Relaxed structures: InS

In InS, a fraction x of the In atoms was replaced by Ga. Every composition used one cell of 8 atoms with 4 of these sites, and the atoms and the lattice relaxed.

InGaS2 (Pmn21), relaxed in LDA (GPAW):
{"group": "Pmn2_1", "cell": {"a": 3.753, "b": 4.325, "c": 10.077}, "sites": [["Ga", "2a", 0, 0.6133, 0.8773], ["In", "2a", 0, 0.8564, 0.112], ["S", "2a", 0, 0.7172, 0.3541], ["S", "2a", 0, 0.7628, 0.6566]]}

GaS (Pnnm), relaxed in LDA (GPAW):
{"group": "Pnnm", "cell": {"a": 4.363, "b": 9.612, "c": 3.638}, "sites": [["Ga", "4g", 0.1156, 0.1164, 0], ["S", "4g", 0.0529, 0.6537, 0]]}
